Relaxed structures: K2H6PbO6

In K2H6PbO6, one Pb atom in 4 was replaced by In or Sn. All runs used one cell of 60 atoms, in which the atoms and the lattice relaxed.

K2H6PbO6 (R-3), relaxed in PBEsol0:
{"group": "R-3", "cell": {"a": 6.711, "c": 12.182}, "sites": [["H", "18f", 0.0008, 0.5656, 0.8098], ["K", "6c", 0, 0, 0.2951], ["O", "18f", 0.036, 0.4623, 0.7669], ["Pb", "3a", 0, 0, 0]]}

In substituting for Pb in K2H6PbO6 (R-3), 1 in 4, spin-polarized, relaxed in r2SCAN:
{"group": "R-3", "cell": {"a": 13.262, "c": 12.786}, "sites": [["H", "18f", 0.0012, 0.7802, 0.805], ["H", "18f", 0.0026, 0.2789, 0.8039], ["H", "18f", 0.0561, 0.166, 0.8617], ["H", "18f", 0.0566, 0.8907, 0.4719], ["In", "3a", 0, 0, 0], ["K", "6c", 0, 0, 0.2865], ["K", "18f", 0.0035, 0.5011, 0.7126], ["O", "18f", 0.013, 0.7887, 0.2391], ["O", "18f", 0.0146, 0.2887, 0.2363], ["O", "18f", 0.0415, 0.8924, 0.9037], ["O", "18f", 0.0571, 0.1818, 0.4296], ["Pb", "9e", 0, 0.5, 0]]}

In substituting for Pb in K2H6PbO6 (R-3), 1 in 4, spin-polarized, relaxed in r2SCAN+rVV10:
{"group": "R-3", "cell": {"a": 13.094, "c": 12.778}, "sites": [["H", "18f", 0.0024, 0.7804, 0.8056], ["H", "18f", 0.0037, 0.2791, 0.8045], ["H", "18f", 0.0564, 0.8917, 0.4725], ["H", "18f", 0.0566, 0.167, 0.8611], ["In", "3a", 0, 0, 0], ["K", "6c", 0, 0, 0.2854], ["K", "18f", 0.0032, 0.5012, 0.7138], ["O", "18f", 0.0117, 0.7889, 0.2392], ["O", "18f", 0.0132, 0.2889, 0.2365], ["O", "18f", 0.0415, 0.8911, 0.9038], ["O", "18f", 0.0555, 0.1803, 0.4293], ["Pb", "9e", 0, 0.5, 0]]}

Sn substituting for Pb in K2H6PbO6 (R-3), 1 in 4, relaxed in r2SCAN (doubtful):
{"group": "R-3", "cell": {"a": 13.244, "c": 12.774}, "sites": [["H", "18f", 0.0012, 0.7795, 0.8057], ["H", "18f", 0.0025, 0.2772, 0.8046], ["H", "18f", 0.0543, 0.1629, 0.8646], ["H", "18f", 0.0566, 0.8906, 0.4724], ["K", "6c", 0, 0, 0.2878], ["K", "18f", 0.0022, 0.5009, 0.7121], ["O", "18f", 0.0134, 0.7903, 0.2387], ["O", "18f", 0.0139, 0.2885, 0.2362], ["O", "18f", 0.0412, 0.8963, 0.9085], ["O", "18f", 0.0572, 0.1817, 0.4297], ["Pb", "9e", 0, 0.5, 0], ["Sn", "3a", 0, 0, 0]]}

Sn substituting for Pb in K2H6PbO6 (R-3), 1 in 4, relaxed in PBEsol (doubtful: it relaxed to a cell whose proportions differ from the given one's by over 8%):
{"group": "R-3", "cell": {"a": 13.563, "c": 12.011}, "sites": [["H", "18f", 0, 0.2115, 0.1863], ["H", "18f", 0.0023, 0.2865, 0.8119], ["H", "18f", 0.0454, 0.1626, 0.8577], ["H", "18f", 0.0468, 0.8806, 0.4798], ["K", "6c", 0, 0, 0.2975], ["K", "18f", 0.002, 0.5009, 0.7019], ["O", "18f", 0.0161, 0.7849, 0.2306], ["O", "18f", 0.0161, 0.282, 0.2287], ["O", "18f", 0.0465, 0.9036, 0.9012], ["O", "18f", 0.0659, 0.1841, 0.4374], ["Pb", "9e", 0, 0.5, 0], ["Sn", "3a", 0, 0, 0]]}

Sn substituting for Pb in K2H6PbO6 (R-3), 1 in 4, relaxed in r2SCAN+rVV10:
{"group": "R-3", "cell": {"a": 13.087, "c": 12.747}, "sites": [["H", "18f", 0.0027, 0.7801, 0.806], ["H", "18f", 0.0039, 0.2778, 0.805], ["H", "18f", 0.0552, 0.1643, 0.8642], ["H", "18f", 0.0561, 0.8914, 0.4728], ["K", "6c", 0, 0, 0.2862], ["K", "18f", 0.0021, 0.501, 0.7138], ["O", "18f", 0.0121, 0.7906, 0.2386], ["O", "18f", 0.0124, 0.2886, 0.2364], ["O", "18f", 0.041, 0.8947, 0.9084], ["O", "18f", 0.0556, 0.1803, 0.4296], ["Pb", "9e", 0, 0.5, 0], ["Sn", "3a", 0, 0, 0]]}

Sn substituting for Pb in K2H6PbO6 (R-3), 1 in 4, relaxed in HSE06:
{"group": "R-3", "cell": {"a": 13.597, "c": 12.422}, "sites": [["H", "18f", 0.0006, 0.7197, 0.1938], ["H", "18f", 0.0021, 0.2178, 0.1922], ["H", "18f", 0.0487, 0.1601, 0.8627], ["H", "18f", 0.0536, 0.8844, 0.4744], ["K", "6c", 0, 0, 0.2956], ["K", "18f", 0.0023, 0.5006, 0.7043], ["O", "18f", 0.0176, 0.7871, 0.2361], ["O", "18f", 0.0184, 0.2855, 0.2333], ["O", "18f", 0.0444, 0.9028, 0.9056], ["O", "18f", 0.0648, 0.1863, 0.433], ["Pb", "9e", 0, 0.5, 0], ["Sn", "3a", 0, 0, 0]]}

Sn substituting for Pb in K2H6PbO6 (R-3), 1 in 4, relaxed in PBEsol0:
{"group": "R-3", "cell": {"a": 13.386, "c": 12.125}, "sites": [["H", "18f", 0.0006, 0.2149, 0.189], ["H", "18f", 0.0012, 0.2832, 0.8095], ["H", "18f", 0.0479, 0.1621, 0.8595], ["H", "18f", 0.0504, 0.8831, 0.4774], ["K", "6c", 0, 0, 0.2954], ["K", "18f", 0.0021, 0.5008, 0.7043], ["O", "18f", 0.0169, 0.7864, 0.2337], ["O", "18f", 0.0172, 0.2841, 0.2316], ["O", "18f", 0.0451, 0.9025, 0.9035], ["O", "18f", 0.065, 0.1852, 0.4347], ["Pb", "9e", 0, 0.5, 0], ["Sn", "3a", 0, 0, 0]]}
